Relaxed structures: YTaO4

Biaxial strain was applied to YTaO4 in the (010) plane. Positive strain is tensile. Indices refer to the conventional cell of the ordered crystal (P2/c). The atoms and the rest of the lattice relaxed, so that the only stress is the imposed one.

YTaO4 (P2/c), -1% biaxial strain in the (010) plane, relaxed in PBE:
{"group": "P2/c", "cell": {"a": 5.093, "b": 5.595, "c": 5.279, "beta": 96.45}, "sites": [["O", "4g", 0.2495, 0.4101, 0.6], ["O", "4g", 0.2694, 0.0681, 0.0012], ["Ta", "2f", 0.5, 0.1912, 0.75], ["Y", "2e", 0, 0.2696, 0.25]]}

YTaO4 (P2/c), +1% biaxial strain in the (010) plane, relaxed in PBE:
{"group": "P2/c", "cell": {"a": 5.196, "b": 5.477, "c": 5.386, "beta": 96.45}, "sites": [["O", "4g", 0.25, 0.4137, 0.6016], ["O", "4g", 0.2702, 0.0652, 0.9944], ["Ta", "2f", 0.5, 0.1934, 0.75], ["Y", "2e", 0, 0.2673, 0.25]]}

YTaO4 (P2/c), +2% biaxial strain in the (010) plane, relaxed in PBE:
{"group": "P2/c", "cell": {"a": 5.247, "b": 5.417, "c": 5.439, "beta": 96.45}, "sites": [["O", "4g", 0.2506, 0.4165, 0.6032], ["O", "4g", 0.2702, 0.0623, 0.9894], ["Ta", "2f", 0.5, 0.1947, 0.75], ["Y", "2e", 0, 0.266, 0.25]]}

YTaO4 (P2/c), +2% biaxial strain in the (010) plane, other dimensions held, relaxed in PBE:
{"group": "P2/c", "cell": {"a": 5.247, "b": 5.536, "c": 5.439, "beta": 96.45}, "sites": [["O", "4g", 0.2487, 0.4065, 0.6046], ["O", "4g", 0.2748, 0.0711, 0.0021], ["Ta", "2f", 0.5, 0.1892, 0.75], ["Y", "2e", 0, 0.2714, 0.25]]}
